Orthorhombic NiAgAl2 from first principles

The starting structure is that of Ag (P6_3/mmc), with 1/2 of the Ag replaced by Al and 1/4 of the Ag replaced by Ni in one ordered arrangement.

How was it computed?
We optimised the atoms and lattice with plane-wave r2SCAN in VASP, keeping the symmetry. We then ran RPA@r2SCAN (VASP) on the result.

Computing times, on virtual CPUs of a shared Intel Xeon server
Method | k-points | One run
r2SCAN (VASP) | 13×13×13 | not given
r2SCAN (GPAW) | 13×13×13 | 6.1 min on 8 CPUs
r2SCAN+rVV10 (VASP) | 13×13×13 | not given
MS-PBEl (VASP) | 13×13×13 | not given
RPA@r2SCAN (VASP) | n/a | not given
PBEsol+DMFT (w2dynamics) | 14×14×14 | not given
One run is the wall time to compute the 4-atom cell from scratch, at fixed geometry with those k-points, plus any analysis of its bands, orbitals and charges, which differs between methods. The RPA's time for a cell covers about twenty starts of its program, on the primitive cell and several k-meshes, which count as one run. DMFT's k-points and times are for primitive cells, which can have fewer atoms, and one run covers its bands and all the iterations of its loop.

The properties listed below are for a state with no moment on Ni. The RPA's numerical error is about 5 meV per atom in a crystal with a clear gap and 15 in one without, or at times three times that, so it doesn't resolve smaller differences. Its formation energies count from magnetic elements whose own energies can be 0.1 to 0.2 eV per atom off. The Fermi velocity is from interpolated bands, which at times puts it 10 to 20% too low. The density of states is a broadened average over interpolated bands, and can be 20% or more from the value at the Fermi level itself.

Where are the atoms?
{"space_group": "Imm2 (No. 44)", "abc_angstrom": [2.84, 8.172, 4.902], "angles": [90, 90, 90], "sites": [["Al", "4d", 0, 0.2329, 0.678], ["Ni", "2b", 0, 0.5, 0.3316], ["Ag", "2a", 0, 0, 0.3125]]}

What does the calculation predict?
Property | Method and value
Formation energy (eV/atom) | r2SCAN gives −0.192, RPA@r2SCAN gives −0.167
Volume per atom (Å³) | r2SCAN gives 14.22
Density of states at E_F (states/eV per atom) | r2SCAN gives 0.38
Mean Fermi velocity (10⁵ m/s) | r2SCAN gives 7.0

It has no band gap in r2SCAN, and the states at the Fermi level are mainly Ni d. The machine-learned potential SevenNet-0 has no result, as it relaxes the parent to another structure. The force field EAM has no result, as it relaxes the crystal to another structure. Dynamical mean-field theory (PBEsol+DMFT in w2dynamics; U = 8.5 eV and J = 0.93 eV on Ni d) describes the paramagnet at 600 K. Such results depend on U and J. The paramagnet is a Fermi liquid. It has a mass enhancement of 1.2 and no large unscreened d moment.